Relaxed structures: Sb2SSeTe

In Sb2SSeTe, every Sb atom was replaced by Sc, In or Bi. Each began in the structure of Sb2SSeTe, and the atoms and the lattice relaxed within its symmetry.

In2SSeTe (R3m), held on the lattice of Sb2SSeTe, relaxed in PBE+D3(BJ) (GPAW) (doubtful):
{"group": "R3m", "cell": {"a": 4.054, "c": 28.232}, "sites": [["In", "3a", 0, 0, 0.4078], ["In", "3a", 0, 0, 0.5948], ["S", "3a", 0, 0, 0.7814], ["Se", "3a", 0, 0, 0.2148], ["Te", "3a", 0, 0, 0.0012]]}
